Relaxed structures: CaRhFeAsP

Shear strain was applied to CaRhFeAsP between [010] and [001]. The strain is the decrease of the right angle between them, in hundredths of a radian. Indices refer to the conventional cell of the ordered crystal (Imm2). On the tetragonal axes of the simpler crystal in which As and P aren't told apart, [001] is of the type <001> and [010] is of the type <100>. Only the atoms relaxed in the strained cells.

CaRhFeAsP (Imm2), relaxed in PBEsol (GPAW) (doubtful: it relaxed to a cell whose proportions differ from the given one's by over 8%):
{"group": "Imm2", "cell": {"a": 3.93, "b": 3.966, "c": 10.151}, "sites": [["As", "2a", 0, 0, 0.6221], ["Ca", "2a", 0, 0, 0.9976], ["Fe", "2b", 0, 0.5, 0.7558], ["P", "2a", 0, 0, 0.3667], ["Rh", "2b", 0, 0.5, 0.2578]]}

CaRhFeAsP (Imm2), relaxed in LDA (VASP) (doubtful: it relaxed to a cell whose proportions differ from the given one's by over 8%):
{"group": "Imm2", "cell": {"a": 3.889, "b": 3.926, "c": 10.04}, "sites": [["As", "2a", 0, 0, 0.6218], ["Ca", "2a", 0, 0, 0.9975], ["Fe", "2b", 0, 0.5, 0.7558], ["P", "2a", 0, 0, 0.3672], ["Rh", "2b", 0, 0.5, 0.2577]]}

CaRhFeAsP (Imm2), relaxed in mBEEF (VASP):
{"group": "Imm2", "cell": {"a": 3.892, "b": 3.915, "c": 10.936}, "sites": [["As", "2a", 0, 0, 0.6344], ["Ca", "2a", 0, 0, 0.994], ["Fe", "2b", 0, 0.5, 0.7561], ["P", "2a", 0, 0, 0.3588], ["Rh", "2b", 0, 0.5, 0.2567]]}

CaRhFeAsP (Imm2), +0.75% shear strain between [010] and [001], relaxed in r2SCAN (VASP):
{"group": "Cm", "cell": {"a": 11.623, "b": 3.889, "c": 3.932, "beta": 109.34}, "sites": [["As", "2a", 0.3684, 0, 0.3668], ["Ca", "2a", 0.004, 0, 0.0036], ["Fe", "2a", 0.244, 0, 0.744], ["P", "2a", 0.1416, 0.5, 0.6436], ["Rh", "2a", 0.242, 0.5, 0.2419]]}

CaRhFeAsP (Imm2), +0.75% shear strain between [010] and [001], relaxed in PBEsol (GPAW) (doubtful: it relaxed to a cell whose proportions differ from the given one's by over 8%):
{"group": "Cm", "cell": {"a": 10.872, "b": 3.93, "c": 3.965, "beta": 110.96}, "sites": [["As", "2a", 0.3779, 0, 0.3769], ["Ca", "2a", 0.0024, 0, 0.002], ["Fe", "2a", 0.2442, 0, 0.7444], ["P", "2a", 0.1333, 0.5, 0.6348], ["Rh", "2a", 0.2422, 0.5, 0.2419]]}

CaRhFeAsP (Imm2), +0.75% shear strain between [010] and [001], relaxed in LDA (VASP) (doubtful: it relaxed to a cell whose proportions differ from the given one's by over 8%):
{"group": "Cm", "cell": {"a": 10.751, "b": 3.89, "c": 3.927, "beta": 110.99}, "sites": [["As", "2a", 0.3782, 0, 0.3772], ["Ca", "2a", 0.0025, 0, 0.0021], ["Fe", "2a", 0.2442, 0, 0.7444], ["P", "2a", 0.1328, 0.5, 0.6343], ["Rh", "2a", 0.2424, 0.5, 0.2421]]}

CaRhFeAsP (Imm2), +0.75% shear strain between [010] and [001], relaxed in mBEEF (VASP):
{"group": "Cm", "cell": {"a": 11.579, "b": 3.893, "c": 3.916, "beta": 109.33}, "sites": [["As", "2a", 0.3657, 0, 0.3642], ["Ca", "2a", 0.0058, 0, 0.006], ["Fe", "2a", 0.2439, 0, 0.7433], ["P", "2a", 0.1412, 0.5, 0.6432], ["Rh", "2a", 0.2434, 0.5, 0.2433]]}

CaRhFeAsP (Imm2), +1.5% shear strain between [010] and [001], relaxed in r2SCAN (VASP):
{"group": "Cm", "cell": {"a": 11.596, "b": 3.889, "c": 3.932, "beta": 108.96}, "sites": [["As", "2a", 0.3684, 0, 0.3652], ["Ca", "2a", 0.004, 0, 0.0032], ["Fe", "2a", 0.244, 0, 0.7441], ["P", "2a", 0.1416, 0.5, 0.6456], ["Rh", "2a", 0.242, 0.5, 0.2419]]}

CaRhFeAsP (Imm2), +1.5% shear strain between [010] and [001], relaxed in PBEsol (GPAW) (doubtful: it relaxed to a cell whose proportions differ from the given one's by over 8%):
{"group": "Cm", "cell": {"a": 10.844, "b": 3.93, "c": 3.966, "beta": 110.59}, "sites": [["As", "2a", 0.3779, 0, 0.376], ["Ca", "2a", 0.0024, 0, 0.0016], ["Fe", "2a", 0.2442, 0, 0.7445], ["P", "2a", 0.1333, 0.5, 0.6364], ["Rh", "2a", 0.2422, 0.5, 0.2416]]}

CaRhFeAsP (Imm2), +1.5% shear strain between [010] and [001], relaxed in LDA (VASP) (doubtful: it relaxed to a cell whose proportions differ from the given one's by over 8%):
{"group": "Cm", "cell": {"a": 10.723, "b": 3.89, "c": 3.927, "beta": 110.62}, "sites": [["As", "2a", 0.3782, 0, 0.3763], ["Ca", "2a", 0.0025, 0, 0.0016], ["Fe", "2a", 0.2442, 0, 0.7445], ["P", "2a", 0.1328, 0.5, 0.6358], ["Rh", "2a", 0.2424, 0.5, 0.2418]]}

CaRhFeAsP (Imm2), +1.5% shear strain between [010] and [001], relaxed in mBEEF (VASP):
{"group": "Cm", "cell": {"a": 11.551, "b": 3.893, "c": 3.916, "beta": 108.95}, "sites": [["As", "2a", 0.3658, 0, 0.3626], ["Ca", "2a", 0.0056, 0, 0.0055], ["Fe", "2a", 0.2439, 0, 0.7433], ["P", "2a", 0.1412, 0.5, 0.6453], ["Rh", "2a", 0.2435, 0.5, 0.2433]]}

CaRhFeAsP (Imm2), +2.25% shear strain between [010] and [001], relaxed in r2SCAN (VASP):
{"group": "Cm", "cell": {"a": 11.568, "b": 3.889, "c": 3.932, "beta": 108.57}, "sites": [["As", "2a", 0.3684, 0, 0.3635], ["Ca", "2a", 0.004, 0, 0.0027], ["Fe", "2a", 0.244, 0, 0.7441], ["P", "2a", 0.1416, 0.5, 0.6476], ["Rh", "2a", 0.242, 0.5, 0.242]]}

CaRhFeAsP (Imm2), +2.25% shear strain between [010] and [001], relaxed in PBEsol (GPAW) (doubtful: it relaxed to a cell whose proportions differ from the given one's by over 8%):
{"group": "Cm", "cell": {"a": 10.816, "b": 3.93, "c": 3.966, "beta": 110.21}, "sites": [["As", "2a", 0.3779, 0, 0.375], ["Ca", "2a", 0.0024, 0, 0.0011], ["Fe", "2a", 0.2442, 0, 0.7447], ["P", "2a", 0.1333, 0.5, 0.6379], ["Rh", "2a", 0.2422, 0.5, 0.2413]]}

CaRhFeAsP (Imm2), +2.25% shear strain between [010] and [001], relaxed in LDA (VASP) (doubtful: it relaxed to a cell whose proportions differ from the given one's by over 8%):
{"group": "Cm", "cell": {"a": 10.696, "b": 3.89, "c": 3.927, "beta": 110.24}, "sites": [["As", "2a", 0.3782, 0, 0.3753], ["Ca", "2a", 0.0025, 0, 0.0012], ["Fe", "2a", 0.2441, 0, 0.7446], ["P", "2a", 0.1328, 0.5, 0.6374], ["Rh", "2a", 0.2424, 0.5, 0.2415]]}

CaRhFeAsP (Imm2), +2.25% shear strain between [010] and [001], relaxed in mBEEF (VASP):
{"group": "Cm", "cell": {"a": 11.523, "b": 3.893, "c": 3.916, "beta": 108.57}, "sites": [["As", "2a", 0.3658, 0, 0.3611], ["Ca", "2a", 0.0055, 0, 0.0048], ["Fe", "2a", 0.2439, 0, 0.7433], ["P", "2a", 0.1413, 0.5, 0.6474], ["Rh", "2a", 0.2435, 0.5, 0.2434]]}
